Relaxed structures: YPtPdIn

The outermost plane of In on both faces of a (110) film of YPtPdIn was replaced by Al, Ga or Cd. The film has 20 atoms in its cell. They relaxed, at the in-plane lattice that an earlier step gave it.

A (110) film of YPtPdIn, about 12 Å thick, relaxed in PBEsol:
20
Lattice="6.6964 0 0 0 4.7351 0 0 0 22.4716" pbc="T T F"
Y 3.324 2.368 6.398
In 0.016 2.368 6.475
Pt 1.565 0 6.689
Pd 5.183 0 6.652
In 3.346 0 8.807
Pd 1.745 2.368 8.807
Pt 4.92 2.368 8.779
Y 6.684 0 8.949
Pt 1.718 0 11.236
Pd 4.978 0 11.236
Y 3.361 2.368 11.236
In 6.692 2.368 11.236
Y 6.684 0 13.523
In 3.346 0 13.665
Pd 1.745 2.368 13.665
Pt 4.92 2.368 13.693
Pt 1.565 0 15.783
Pd 5.183 0 15.819
In 0.016 2.368 15.997
Y 3.324 2.368 16.073

A (110) film of YPtPdIn, about 12 Å thick, with Al for the outermost In, relaxed in PBEsol:
20
Lattice="6.6964 0 0 0 4.7351 0 0 0 22.6735" pbc="T T F"
Y 3.262 2.368 6.468
Pt 1.425 0 6.812
Pd 5.286 0 6.769
Al 0.039 2.368 6.866
Pt 4.928 2.368 8.714
In 3.34 0 8.845
Pd 1.739 2.368 8.909
Y 6.67 0 9.125
Pt 1.824 0 11.337
Pd 4.935 0 11.337
In 0.048 2.368 11.337
Y 3.431 2.368 11.337
Y 6.67 0 13.548
In 3.34 0 13.829
Pd 1.739 2.368 13.764
Pt 4.928 2.368 13.96
Al 0.039 2.368 15.807
Pt 1.425 0 15.861
Pd 5.286 0 15.904
Y 3.262 2.368 16.205

A (110) film of YPtPdIn, about 12 Å thick, with Ga for the outermost In, relaxed in PBEsol:
20
Lattice="6.6964 0 0 0 4.7351 0 0 0 22.6735" pbc="T T F"
Y 3.232 2.368 6.482
Pt 1.451 0 6.801
Pd 5.271 0 6.777
Ga 0.043 2.368 6.842
Pt 4.905 2.368 8.728
In 3.34 0 8.855
Pd 1.752 2.368 8.958
Y 6.675 0 9.103
Pt 1.817 0 11.337
Pd 4.968 0 11.337
In 0.05 2.368 11.337
Y 3.445 2.368 11.337
Y 6.675 0 13.571
Pd 1.752 2.368 13.715
In 3.34 0 13.819
Pt 4.905 2.368 13.946
Ga 0.043 2.368 15.831
Pt 1.451 0 15.872
Pd 5.271 0 15.896
Y 3.232 2.368 16.192

A (110) film of YPtPdIn, about 12 Å thick, with Cd for the outermost In, relaxed in PBEsol:
20
Lattice="6.6964 0 0 0 4.7351 0 0 0 22.6735" pbc="T T F"
Y 3.312 2.368 6.536
Cd 0.008 2.368 6.586
Pt 1.602 0 6.801
Pd 5.133 0 6.782
In 3.346 0 8.939
Pt 4.934 2.368 8.892
Y 6.687 0 9.025
Pd 1.733 2.368 8.959
Pt 1.721 0 11.337
Pd 5.005 0 11.337
In 0.001 2.368 11.337
Y 3.377 2.368 11.337
Y 6.687 0 13.648
In 3.346 0 13.734
Pd 1.733 2.368 13.715
Pt 4.934 2.368 13.782
Pt 1.602 0 15.873
Pd 5.133 0 15.892
Cd 0.008 2.368 16.088
Y 3.312 2.368 16.137
